Relaxed structures: PtSeTe

One point defect at a time was put into PtSeTe: Pt vacancy (next to 3 Se and 3 Te); Se-on-Pt antisite (next to 3 Se and 3 Te); Te-on-Pt antisite (next to 3 Se and 3 Te). The perfect cell has 36 atoms. Its lattice was held, and the atoms relaxed.

PtSeTe (P-3m1), relaxed in r2SCAN+D3(BJ):
{"group": "P-3m1", "cell": {"a": 3.904, "c": 20.418}, "sites": [["Pt", "1a", 0, 0, 0], ["Pt", "1b", 0, 0, 0.5], ["Pt", "2c", 0, 0, 0.2509], ["Se", "2d", "1/3", "2/3", 0.1894], ["Se", "2d", "1/3", "2/3", 0.4404], ["Te", "2d", "1/3", "2/3", 0.6812], ["Te", "2d", "1/3", "2/3", 0.9304]]}

PtSeTe (P-3m1), relaxed in rVV10:
{"group": "P-3m1", "cell": {"a": 3.989, "c": 20.829}, "sites": [["Pt", "1a", 0, 0, 0], ["Pt", "1b", 0, 0, 0.5], ["Pt", "2c", 0, 0, 0.2511], ["Se", "2d", "1/3", "2/3", 0.5598], ["Se", "2d", "1/3", "2/3", 0.8107], ["Te", "2d", "1/3", "2/3", 0.0699], ["Te", "2d", "1/3", "2/3", 0.3191]]}

A neutral Pt vacancy (next to 3 Se and 3 Te) in PtSeTe (P-3m1), 36-atom cell, relaxed in r2SCAN+D3(BJ):
{"group": "P31m", "cell": {"a": 6.761, "c": 20.418}, "sites": [["Pt", "1a", 0, 0, 0.0046], ["Pt", "1a", 0, 0, 0.4956], ["Pt", "1a", 0, 0, 0.7499], ["Pt", "2b", "1/3", "2/3", 0.0058], ["Pt", "2b", "1/3", "2/3", 0.2497], ["Pt", "2b", "1/3", "2/3", 0.4955], ["Pt", "2b", "1/3", "2/3", 0.7498], ["Se", "3c", 0, 0.3321, 0.554], ["Se", "3c", 0, 0.3335, 0.8116], ["Se", "3c", 0, 0.6495, 0.1867], ["Se", "3c", 0, 0.6614, 0.4345], ["Te", "3c", 0, 0.3326, 0.3176], ["Te", "3c", 0, 0.3341, 0.0764], ["Te", "3c", 0, 0.6665, 0.9362], ["Te", "3c", 0, 0.6671, 0.6821]]}

A neutral Pt vacancy (next to 3 Se and 3 Te) in PtSeTe (P-3m1), 36-atom cell, relaxed in rVV10:
{"group": "P31m", "cell": {"a": 6.909, "c": 20.829}, "sites": [["Pt", "1a", 0, 0, 0.0032], ["Pt", "1a", 0, 0, 0.4969], ["Pt", "1a", 0, 0, 0.7493], ["Pt", "2b", "1/3", "2/3", 0.0043], ["Pt", "2b", "1/3", "2/3", 0.2501], ["Pt", "2b", "1/3", "2/3", 0.4971], ["Pt", "2b", "1/3", "2/3", 0.7492], ["Se", "3c", 0, 0.332, 0.556], ["Se", "3c", 0, 0.3335, 0.8113], ["Se", "3c", 0, 0.65, 0.1871], ["Se", "3c", 0, 0.6613, 0.4358], ["Te", "3c", 0, 0.332, 0.318], ["Te", "3c", 0, 0.3342, 0.0753], ["Te", "3c", 0, 0.6664, 0.9345], ["Te", "3c", 0, 0.667, 0.6813]]}

A neutral Se-on-Pt antisite (next to 3 Se and 3 Te) in PtSeTe (P-3m1), 36-atom cell, relaxed in r2SCAN+D3(BJ):
{"group": "P31m", "cell": {"a": 6.761, "c": 20.418}, "sites": [["Pt", "1a", 0, 0, 0.5022], ["Pt", "1a", 0, 0, 0.7489], ["Pt", "1a", 0, 0, 0.9972], ["Pt", "2b", "1/3", "2/3", 0.2501], ["Pt", "2b", "1/3", "2/3", 0.5024], ["Pt", "2b", "1/3", "2/3", 0.7488], ["Pt", "2b", "1/3", "2/3", 0.9992], ["Se", "1a", 0, 0, 0.2492], ["Se", "3c", 0, 0.3326, 0.5612], ["Se", "3c", 0, 0.3335, 0.8103], ["Se", "3c", 0, 0.6389, 0.184], ["Se", "3c", 0, 0.6652, 0.442], ["Te", "3c", 0, 0.3312, 0.0687], ["Te", "3c", 0, 0.3445, 0.3235], ["Te", "3c", 0, 0.6657, 0.9295], ["Te", "3c", 0, 0.6668, 0.6813]]}

A neutral Se-on-Pt antisite (next to 3 Se and 3 Te) in PtSeTe (P-3m1), 36-atom cell, relaxed in rVV10:
{"group": "P31m", "cell": {"a": 6.909, "c": 20.829}, "sites": [["Pt", "1a", 0, 0, 0.5021], ["Pt", "1a", 0, 0, 0.7488], ["Pt", "1a", 0, 0, 0.9972], ["Pt", "2b", "1/3", "2/3", 0.2505], ["Pt", "2b", "1/3", "2/3", 0.5022], ["Pt", "2b", "1/3", "2/3", 0.7487], ["Pt", "2b", "1/3", "2/3", 0.999], ["Se", "1a", 0, 0, 0.2498], ["Se", "3c", 0, 0.3327, 0.5612], ["Se", "3c", 0, 0.3336, 0.8104], ["Se", "3c", 0, 0.6396, 0.1842], ["Se", "3c", 0, 0.6655, 0.4416], ["Te", "3c", 0, 0.3315, 0.0688], ["Te", "3c", 0, 0.3463, 0.324], ["Te", "3c", 0, 0.6658, 0.9291], ["Te", "3c", 0, 0.6669, 0.681]]}

A neutral Te-on-Pt antisite (next to 3 Se and 3 Te) in PtSeTe (P-3m1), 36-atom cell, relaxed in r2SCAN+D3(BJ):
{"group": "P31m", "cell": {"a": 6.761, "c": 20.418}, "sites": [["Pt", "1a", 0, 0, 0.5051], ["Pt", "1a", 0, 0, 0.7486], ["Pt", "1a", 0, 0, 0.9938], ["Pt", "2b", "1/3", "2/3", 0.2513], ["Pt", "2b", "1/3", "2/3", 0.5048], ["Pt", "2b", "1/3", "2/3", 0.7485], ["Pt", "2b", "1/3", "2/3", 0.9968], ["Se", "3c", 0, 0.3332, 0.5636], ["Se", "3c", 0, 0.3336, 0.8098], ["Se", "3c", 0, 0.6271, 0.1825], ["Se", "3c", 0, 0.6671, 0.4447], ["Te", "1a", 0, 0, 0.2455], ["Te", "3c", 0, 0.3293, 0.0657], ["Te", "3c", 0, 0.3509, 0.3269], ["Te", "3c", 0, 0.6647, 0.927], ["Te", "3c", 0, 0.6668, 0.6811]]}

A neutral Te-on-Pt antisite (next to 3 Se and 3 Te) in PtSeTe (P-3m1), 36-atom cell, relaxed in rVV10:
{"group": "P31m", "cell": {"a": 6.909, "c": 20.829}, "sites": [["Pt", "1a", 0, 0, 0.5046], ["Pt", "1a", 0, 0, 0.7487], ["Pt", "1a", 0, 0, 0.9944], ["Pt", "2b", "1/3", "2/3", 0.2514], ["Pt", "2b", "1/3", "2/3", 0.5042], ["Pt", "2b", "1/3", "2/3", 0.7486], ["Pt", "2b", "1/3", "2/3", 0.997], ["Se", "3c", 0, 0.3333, 0.5632], ["Se", "3c", 0, 0.3337, 0.81], ["Se", "3c", 0, 0.6286, 0.1825], ["Se", "3c", 0, 0.6675, 0.444], ["Te", "1a", 0, 0, 0.2463], ["Te", "3c", 0, 0.3299, 0.0662], ["Te", "3c", 0, 0.353, 0.3272], ["Te", "3c", 0, 0.665, 0.9271], ["Te", "3c", 0, 0.6669, 0.681]]}
